Relaxed structures: Ti5NbC3

In Ti5NbC3, one Ti atom in 20 (site 2 of 4) was replaced by Mg, Ag or Hf. All runs used one cell of 36 atoms, in which the atoms and the lattice relaxed.

Ti5NbC3 (C2/m), relaxed in r2SCAN:
{"group": "C2/m", "cell": {"a": 9.532, "b": 7.103, "c": 7.823, "beta": 115.07}, "sites": [["C", "2a", 0, 0, 0], ["C", "2c", 0, 0, 0.5], ["C", "4i", 0.1623, 0.5, 0.668], ["C", "4i", 0.1659, 0.5, 0.1654], ["Nb", "4i", 0.0996, 0, 0.3013], ["Ti", "4g", 0, 0.2995, 0], ["Ti", "4i", 0.0685, 0.5, 0.3661], ["Ti", "4i", 0.2334, 0, 0.0294], ["Ti", "8j", 0.1684, 0.2018, 0.6698]]}

Ti5NbC3 (C2/m), relaxed in PBEsol:
{"group": "C2/m", "cell": {"a": 9.467, "b": 7.052, "c": 7.775, "beta": 115.17}, "sites": [["C", "2a", 0, 0, 0], ["C", "2c", 0, 0, 0.5], ["C", "4i", 0.1624, 0.5, 0.668], ["C", "4i", 0.1661, 0.5, 0.1658], ["Nb", "4i", 0.0999, 0, 0.3016], ["Ti", "4g", 0, 0.2994, 0], ["Ti", "4i", 0.0685, 0.5, 0.3661], ["Ti", "4i", 0.2339, 0, 0.0296], ["Ti", "8j", 0.168, 0.2019, 0.6693]]}

Ti5NbC3 (C2/m), relaxed in HSE06:
{"group": "C2/m", "cell": {"a": 9.476, "b": 7.069, "c": 7.778, "beta": 115.13}, "sites": [["C", "2a", 0, 0, 0], ["C", "2c", 0, 0, 0.5], ["C", "4i", 0.1622, 0.5, 0.6683], ["C", "4i", 0.1659, 0.5, 0.1652], ["Nb", "4i", 0.0994, 0, 0.3011], ["Ti", "4g", 0, 0.2996, 0], ["Ti", "4i", 0.0684, 0.5, 0.3663], ["Ti", "4i", 0.2326, 0, 0.0289], ["Ti", "8j", 0.1685, 0.2018, 0.6699]]}

Mg substituting for Ti (site 2 of 4) in Ti5NbC3 (C2/m), 1 in 20, relaxed in r2SCAN:
36
Lattice="0 -7.0958 0 -1.4413 3.5479 -7.1075 9.5578 0 -0.0007" pbc="T T T"
C 8.051 -3.548 -7.099
Ti 8.087 -1.426 -7.093
Ti 8.087 1.426 -7.093
Mg 0.713 -3.548 -6.898
Ti 5.471 0 -6.897
C 4.346 -3.548 -5.928
C -0.387 0 -5.944
Nb 8.074 -3.548 -4.979
Nb 3.276 0 -4.978
Ti 5.401 -2.119 -4.766
C 5.449 0 -4.762
Ti 5.401 2.119 -4.766
C 0.663 -3.548 -4.666
Ti 0.612 -1.43 -4.725
Ti 0.612 1.43 -4.725
Ti 2.779 -3.548 -4.475
Ti 7.55 0 -4.519
C 6.451 -3.548 -3.566
C 1.67 0 -3.534
Ti 5.37 0 -2.634
Ti 0.592 -3.548 -2.542
Ti 2.744 -5.668 -2.354
Ti 7.488 -4.979 -2.356
C 2.672 -3.548 -2.357
Ti 7.488 -2.117 -2.356
Ti 2.744 -1.428 -2.354
C 7.438 0 -2.374
Nb 0.032 0 -2.151
Nb 4.835 -3.548 -2.149
C 8.511 -3.548 -1.178
C 3.78 0 -1.205
Ti 2.659 -3.548 -0.211
Ti 7.376 0 -0.237
Ti 4.8 -5.674 -0.038
C 4.798 -3.548 -0.007
Ti 4.8 -1.422 -0.038

Mg substituting for Ti (site 2 of 4) in Ti5NbC3 (C2/m), 1 in 20, relaxed in PBEsol:
36
Lattice="0 -7.0449 0 -1.4256 3.5225 -7.0574 9.4926 0 -0.0086" pbc="T T T"
C 8.002 -3.522 -7.058
Ti 8.038 -1.415 -7.05
Ti 8.038 1.415 -7.05
Mg 0.718 -3.522 -6.852
Ti 5.441 0 -6.854
C 4.324 -3.522 -5.887
C -0.381 0 -5.897
Nb 8.022 -3.522 -4.948
Nb 3.262 0 -4.943
Ti 5.369 -2.103 -4.734
Ti 0.613 -1.42 -4.688
C 5.417 0 -4.735
Ti 0.613 1.42 -4.688
Ti 5.369 2.103 -4.734
C 0.66 -3.522 -4.635
Ti 7.502 0 -4.493
Ti 2.763 -3.522 -4.449
C 6.408 -3.522 -3.545
C 1.661 0 -3.514
Ti 5.333 0 -2.62
Ti 0.587 -3.522 -2.526
Ti 2.726 -5.625 -2.35
Ti 2.726 -1.42 -2.35
C 7.392 0 -2.364
Ti 7.438 -4.943 -2.349
C 2.656 -3.522 -2.342
Ti 7.438 -2.102 -2.349
Nb 4.804 -3.522 -2.139
Nb 0.035 0 -2.136
C 8.453 -3.522 -1.177
C 3.758 0 -1.205
Ti 2.635 -3.522 -0.213
Ti 7.324 0 -0.239
Ti 4.77 -5.632 -0.04
C 4.761 -3.522 -0.01
Ti 4.77 -1.413 -0.04

Mg substituting for Ti (site 2 of 4) in Ti5NbC3 (C2/m), 1 in 20, relaxed in HSE06:
36
Lattice="0 -7.0588 0 -1.4296 3.5294 -7.065 9.5051 0 -0.0056" pbc="T T T"
C 8.005 -3.529 -7.061
Ti 8.045 -1.42 -7.053
Ti 8.045 1.42 -7.053
Mg 0.711 -3.529 -6.858
Ti 5.44 0 -6.861
C 4.326 -3.529 -5.896
C -0.38 0 -5.911
Nb 8.034 -3.529 -4.955
Nb 3.26 0 -4.957
Ti 5.378 -2.108 -4.744
Ti 0.613 -1.423 -4.7
C 5.424 0 -4.737
Ti 0.613 1.423 -4.7
Ti 5.378 2.108 -4.744
C 0.667 -3.529 -4.632
Ti 7.513 0 -4.494
Ti 2.77 -3.529 -4.445
C 6.417 -3.529 -3.549
C 1.664 0 -3.517
Ti 5.344 0 -2.623
Ti 0.592 -3.529 -2.524
C 7.393 0 -2.362
Ti 2.725 -5.64 -2.337
Ti 7.447 -4.953 -2.345
C 2.655 -3.529 -2.341
Ti 7.447 -2.105 -2.345
Ti 2.725 -1.418 -2.337
Nb 4.808 -3.529 -2.139
Nb 0.03 0 -2.144
C 8.464 -3.529 -1.174
C 3.761 0 -1.204
Ti 2.65 -3.529 -0.207
Ti 7.337 0 -0.241
Ti 4.771 -5.645 -0.039
C 4.775 -3.529 -0.013
Ti 4.771 -1.413 -0.039

Ag substituting for Ti (site 2 of 4) in Ti5NbC3 (C2/m), 1 in 20, relaxed in r2SCAN:
36
Lattice="0 -7.1017 0 -1.4328 3.5509 -7.0973 9.5513 0 -0.0107" pbc="T T T"
C 7.995 -3.551 -7.084
Ti 8.09 -1.42 -7.092
Ti 8.09 1.42 -7.092
Ag 0.745 -3.551 -6.896
Ti 5.48 0 -6.892
C 4.351 -3.551 -5.928
C -0.368 0 -5.937
Nb 8.085 -3.551 -4.995
Nb 3.288 0 -4.973
Ti 5.4 -2.12 -4.762
C 5.451 0 -4.759
Ti 5.4 2.12 -4.762
Ti 0.619 -1.423 -4.707
Ti 0.619 1.423 -4.707
C 0.636 -3.551 -4.615
Ti 2.767 -3.551 -4.486
Ti 7.56 0 -4.527
C 6.448 -3.551 -3.57
C 1.683 0 -3.525
Ti 5.382 0 -2.64
Ti 0.603 -3.551 -2.519
Ti 2.741 -5.665 -2.364
Ti 7.485 -4.984 -2.371
C 2.684 -3.551 -2.371
Ti 7.485 -2.117 -2.371
Ti 2.741 -1.437 -2.364
C 7.448 0 -2.384
Nb 4.832 -3.551 -2.153
Nb 0.045 0 -2.137
C 8.501 -3.551 -1.19
C 3.804 0 -1.228
Ti 7.345 0 -0.258
Ti 2.653 -3.551 -0.222
Ti 4.788 -5.675 -0.036
C 4.798 -3.551 -0.011
Ti 4.788 -1.426 -0.036

Ag substituting for Ti (site 2 of 4) in Ti5NbC3 (C2/m), 1 in 20, relaxed in PBEsol:
36
Lattice="0 -7.053 0 -1.4204 3.5265 -7.0432 9.4785 0 -0.0126" pbc="T T T"
C 7.948 -3.527 -7.036
Ti 8.035 -1.411 -7.042
Ti 8.035 1.411 -7.042
Ag 0.735 -3.527 -6.843
Ti 5.44 0 -6.842
C 4.322 -3.527 -5.882
C -0.367 0 -5.887
Nb 8.023 -3.527 -4.954
Nb 3.27 0 -4.929
Ti 5.362 -2.105 -4.725
Ti 0.62 -1.414 -4.674
C 5.415 0 -4.724
Ti 0.62 1.414 -4.674
Ti 5.362 2.105 -4.725
C 0.638 -3.527 -4.595
Ti 2.749 -3.527 -4.457
Ti 7.503 0 -4.492
C 6.398 -3.527 -3.542
C 1.67 0 -3.506
Ti 5.334 0 -2.614
Ti 0.59 -3.527 -2.509
Ti 7.428 -4.95 -2.355
C 2.66 -3.527 -2.352
Ti 7.428 -2.103 -2.355
C 7.394 0 -2.368
Ti 2.714 -5.623 -2.35
Ti 2.714 -1.43 -2.35
Nb 4.795 -3.527 -2.138
Nb 0.05 0 -2.121
C 8.438 -3.527 -1.181
C 3.766 0 -1.215
Ti 7.292 0 -0.253
Ti 2.629 -3.527 -0.222
Ti 4.75 -5.634 -0.031
C 4.756 -3.527 -0.009
Ti 4.75 -1.419 -0.031

Ag substituting for Ti (site 2 of 4) in Ti5NbC3 (C2/m), 1 in 20, relaxed in HSE06:
36
Lattice="0 -7.0649 0 -1.4183 3.5324 -7.0558 9.5008 0 -0.02" pbc="T T T"
Ti 8.048 -1.412 -7.057
Ti 8.048 1.412 -7.057
C 7.951 -3.532 -7.05
Ag 0.743 -3.532 -6.854
Ti 5.457 0 -6.857
C 4.338 -3.532 -5.899
C -0.357 0 -5.903
Nb 8.051 -3.532 -4.977
Nb 3.276 0 -4.956
Ti 5.381 -2.109 -4.741
Ti 0.619 -1.415 -4.674
C 5.427 0 -4.738
Ti 0.619 1.415 -4.674
Ti 5.381 2.109 -4.741
C 0.639 -3.532 -4.582
Ti 2.759 -3.532 -4.46
Ti 7.527 0 -4.508
C 6.417 -3.532 -3.558
C 1.68 0 -3.509
Ti 5.36 0 -2.634
Ti 0.61 -3.532 -2.498
Ti 2.727 -5.637 -2.356
Ti 7.447 -4.96 -2.368
C 2.673 -3.532 -2.359
Ti 7.447 -2.105 -2.368
Ti 2.727 -1.427 -2.356
C 7.406 0 -2.376
Nb 4.806 -3.532 -2.145
Nb 0.044 0 -2.128
C 8.454 -3.532 -1.195
C 3.783 0 -1.222
Ti 7.306 0 -0.266
Ti 2.639 -3.532 -0.221
Ti 4.764 -5.648 -0.043
C 4.776 -3.532 -0.02
Ti 4.764 -1.416 -0.043

Hf substituting for Ti (site 2 of 4) in Ti5NbC3 (C2/m), 1 in 20, relaxed in r2SCAN:
36
Lattice="0 -7.1013 0 -1.4367 3.5506 -7.1186 9.5805 0 -0.0115" pbc="T T T"
C 8.08 -3.551 -7.118
Ti 8.115 -1.419 -7.112
Ti 8.115 1.419 -7.112
Hf 0.723 -3.551 -6.921
Ti 5.487 0 -6.92
C 4.386 -3.551 -5.942
C -0.405 0 -5.938
Nb 8.066 -3.551 -4.966
Nb 3.292 0 -4.991
Ti 5.415 -2.118 -4.775
C 5.47 0 -4.777
Ti 5.415 2.118 -4.775
C 0.662 -3.551 -4.685
Ti 0.613 -1.426 -4.738
Ti 0.613 1.426 -4.738
Ti 2.78 -3.551 -4.511
Ti 7.569 0 -4.526
C 6.459 -3.551 -3.563
C 1.679 0 -3.562
Ti 0.583 -3.551 -2.575
Ti 5.391 0 -2.644
Ti 2.751 -5.667 -2.391
Ti 7.509 -4.982 -2.36
C 2.677 -3.551 -2.361
Ti 7.509 -2.119 -2.36
Ti 2.751 -1.435 -2.391
C 7.47 0 -2.378
Nb 4.851 -3.551 -2.153
Nb 0.055 0 -2.144
C 8.537 -3.551 -1.185
C 3.825 0 -1.244
Ti 2.653 -3.551 -0.21
Ti 7.424 0 -0.229
Ti 4.827 -5.676 -0.027
C 4.788 -3.551 -0.011
Ti 4.827 -1.425 -0.027

Hf substituting for Ti (site 2 of 4) in Ti5NbC3 (C2/m), 1 in 20, relaxed in PBEsol:
36
Lattice="0 -7.0494 0 -1.4205 3.5247 -7.0687 9.5148 0 -0.0199" pbc="T T T"
C 8.03 -3.525 -7.076
Ti 8.065 -1.41 -7.072
Ti 8.065 1.41 -7.072
Hf 0.729 -3.525 -6.873
Ti 5.458 0 -6.877
C 4.359 -3.525 -5.902
C -0.396 0 -5.894
Nb 3.275 0 -4.958
Nb 8.016 -3.525 -4.937
C 5.436 0 -4.751
C 0.661 -3.525 -4.652
Ti 5.385 -2.102 -4.744
Ti 0.615 -1.417 -4.702
Ti 0.615 1.417 -4.702
Ti 5.385 2.102 -4.744
Ti 2.765 -3.525 -4.48
Ti 7.522 0 -4.503
C 6.417 -3.525 -3.545
C 1.671 0 -3.536
Ti 0.58 -3.525 -2.554
Ti 5.357 0 -2.633
Ti 2.733 -5.625 -2.38
Ti 7.459 -4.946 -2.356
Ti 7.459 -2.103 -2.356
Ti 2.733 -1.425 -2.38
C 7.422 0 -2.37
C 2.661 -3.525 -2.346
Nb 4.817 -3.525 -2.144
Nb 0.054 0 -2.129
C 8.477 -3.525 -1.187
C 3.801 0 -1.243
Ti 2.632 -3.525 -0.211
Ti 7.366 0 -0.237
Ti 4.795 -5.634 -0.032
C 4.755 -3.525 -0.015
Ti 4.795 -1.416 -0.032

Hf substituting for Ti (site 2 of 4) in Ti5NbC3 (C2/m), 1 in 20, relaxed in HSE06:
36
Lattice="0 -7.0671 0 -1.4249 3.5335 -7.0755 9.5287 0 -0.0168" pbc="T T T"
C 8.032 -3.534 -7.08
Ti 8.071 -1.412 -7.073
Ti 8.071 1.412 -7.073
Hf 0.72 -3.534 -6.884
Ti 5.454 0 -6.885
C 4.364 -3.534 -5.909
C -0.397 0 -5.905
Nb 3.276 0 -4.966
Nb 8.024 -3.534 -4.942
Ti 5.39 -2.108 -4.751
C 5.445 0 -4.754
Ti 5.39 2.108 -4.751
C 0.663 -3.534 -4.652
Ti 0.614 -1.419 -4.709
Ti 0.614 1.419 -4.709
Ti 2.768 -3.534 -4.482
Ti 7.531 0 -4.502
C 6.426 -3.534 -3.546
C 1.672 0 -3.539
Ti 0.582 -3.534 -2.557
Ti 5.365 0 -2.635
Ti 2.74 -5.639 -2.381
Ti 2.74 -1.428 -2.381
C 7.428 0 -2.366
Ti 7.468 -4.958 -2.349
C 2.662 -3.534 -2.347
Ti 7.468 -2.109 -2.349
Nb 4.827 -3.534 -2.142
Nb 0.054 0 -2.129
C 8.489 -3.534 -1.18
C 3.809 0 -1.244
Ti 2.647 -3.534 -0.207
Ti 7.385 0 -0.23
Ti 4.803 -5.649 -0.033
C 4.763 -3.534 -0.014
Ti 4.803 -1.418 -0.033
